Relaxed structures: Rh5Cu

Films of Rh5Cu were cut with (110) or (101) faces. Each has the bulk's composition, and bare surfaces. Indices refer to the conventional cell of the ordered crystal (P4/mmm). On the cubic axes of the simpler crystal in which Cu and Rh aren't told apart, (110) is of the type {100} and (101) is of the type {331}. The in-plane lattice was held at the bulk's, and all atoms relaxed.

Rh5Cu (P4/mmm), relaxed in r2SCAN:
{"group": "P4/mmm", "cell": {"a": 2.69, "c": 11.117}, "sites": [["Cu", "1d", 0.5, 0.5, 0.5], ["Rh", "1a", 0, 0, 0], ["Rh", "2g", 0, 0, 0.3384], ["Rh", "2h", 0.5, 0.5, 0.1717]]}

Rh5Cu (P4/mmm), relaxed in PBEsol:
{"group": "P4/mmm", "cell": {"a": 2.675, "c": 11.071}, "sites": [["Cu", "1d", 0.5, 0.5, 0.5], ["Rh", "1a", 0, 0, 0], ["Rh", "2g", 0, 0, 0.3381], ["Rh", "2h", 0.5, 0.5, 0.1715]]}

The (110) surface of Rh5Cu (P4/mmm), 7.6 Å film, relaxed in r2SCAN:
24
Lattice="11.1167 0 0 0 3.8041 0 0 0 18.6666" pbc="T T F"
Cu 5.558 0 6.544
Rh 3.79 1.902 6.528
Rh 7.327 1.902 6.528
Rh 1.908 0 6.56
Rh 9.208 0 6.56
Rh 0 1.902 6.563
Rh 0 0 8.382
Rh 3.745 0 8.374
Rh 7.372 0 8.374
Rh 1.895 1.902 8.377
Cu 5.558 1.902 8.402
Rh 9.222 1.902 8.377
Rh 1.895 0 10.29
Cu 5.558 0 10.265
Rh 9.222 0 10.29
Rh 0 1.902 10.285
Rh 3.745 1.902 10.293
Rh 7.372 1.902 10.293
Rh 0 0 12.104
Rh 3.79 0 12.138
Rh 7.327 0 12.138
Rh 1.908 1.902 12.107
Cu 5.558 1.902 12.123
Rh 9.208 1.902 12.107

The (110) surface of Rh5Cu (P4/mmm), 7.6 Å film, relaxed in PBEsol:
24
Lattice="11.0707 0 0 0 3.7828 0 0 0 18.6666" pbc="T T F"
Rh 3.767 1.891 6.547
Rh 7.304 1.891 6.547
Rh 1.894 0 6.571
Cu 5.535 0 6.556
Rh 9.176 0 6.571
Rh 0 1.891 6.573
Rh 0 0 8.384
Rh 3.727 0 8.379
Rh 7.344 0 8.379
Rh 1.886 1.891 8.38
Cu 5.535 1.891 8.405
Rh 9.185 1.891 8.38
Rh 1.886 0 10.287
Cu 5.535 0 10.261
Rh 9.185 0 10.287
Rh 0 1.891 10.282
Rh 3.727 1.891 10.287
Rh 7.344 1.891 10.287
Rh 0 0 12.094
Rh 3.767 0 12.119
Rh 7.304 0 12.119
Rh 1.894 1.891 12.095
Cu 5.535 1.891 12.111
Rh 9.176 1.891 12.095

The (101) surface of Rh5Cu (P4/mmm), 10.4 Å film, relaxed in r2SCAN:
24
Lattice="11.4375 0 0 0 2.6899 0 0 0 22.5477" pbc="T T F"
Rh 7.105 0 6.604
Rh 1.492 1.345 6.626
Rh 10.823 0 7.423
Cu 5.056 1.345 7.37
Rh 3.064 0 8.184
Rh 8.708 1.345 8.168
Rh 6.545 0 9.101
Rh 0.916 1.345 9.138
Rh 10.148 0 9.99
Cu 4.464 1.345 9.958
Rh 8.006 1.345 10.849
Rh 2.414 0 10.857
Rh 5.893 0 11.69
Rh 0.301 1.345 11.699
Rh 9.596 0 12.557
Cu 3.843 1.345 12.59
Rh 1.762 0 13.447
Rh 7.391 1.345 13.409
Rh 5.243 0 14.364
Rh 11.036 1.345 14.379
Rh 8.921 0 15.125
Cu 3.251 1.345 15.178
Rh 1.202 0 15.944
Rh 6.815 1.345 15.922

The (101) surface of Rh5Cu (P4/mmm), 10.4 Å film, relaxed in PBEsol:
24
Lattice="11.3893 0 0 0 2.6748 0 0 0 22.5477" pbc="T T F"
Rh 7.072 0 6.626
Rh 1.479 1.337 6.647
Rh 10.775 0 7.441
Cu 5.027 1.337 7.388
Rh 3.038 0 8.208
Rh 8.666 1.337 8.191
Rh 6.516 0 9.11
Rh 0.908 1.337 9.151
Rh 10.109 0 9.995
Cu 4.443 1.337 9.965
Rh 7.976 1.337 10.847
Rh 2.4 0 10.862
Rh 5.872 0 11.686
Rh 0.296 1.337 11.701
Rh 9.552 0 12.552
Cu 3.829 1.337 12.583
Rh 1.756 0 13.437
Rh 7.364 1.337 13.396
Rh 5.234 0 14.34
Rh 10.995 1.337 14.357
Rh 8.886 0 15.107
Cu 3.245 1.337 15.16
Rh 1.2 0 15.921
Rh 6.793 1.337 15.901
